Relaxed structures: La3InN

In La3InN, a fraction x of the N atoms was replaced by C. Every composition used one cell of 10 atoms with 2 of these sites, and the atoms and the lattice relaxed.

La3InN (Pm-3m), relaxed in LAK (VASP):
{"group": "Pm-3m", "cell": {"a": 5.224}, "sites": [["In", "1a", 0, 0, 0], ["La", "3c", 0, 0.5, 0.5], ["N", "1b", 0.5, 0.5, 0.5]]}

La6In2CN (Fm-3m), relaxed in LAK (VASP):
{"group": "Fm-3m", "cell": {"a": 10.565}, "sites": [["C", "4a", 0, 0, 0], ["In", "8c", 0.25, 0.25, 0.25], ["La", "24e", 0, 0, 0.2503], ["N", "4b", 0, 0, 0.5]]}

La3InC (Pm-3m), relaxed in LAK (VASP):
{"group": "Pm-3m", "cell": {"a": 5.339}, "sites": [["C", "1b", 0.5, 0.5, 0.5], ["In", "1a", 0, 0, 0], ["La", "3c", 0, 0.5, 0.5]]}
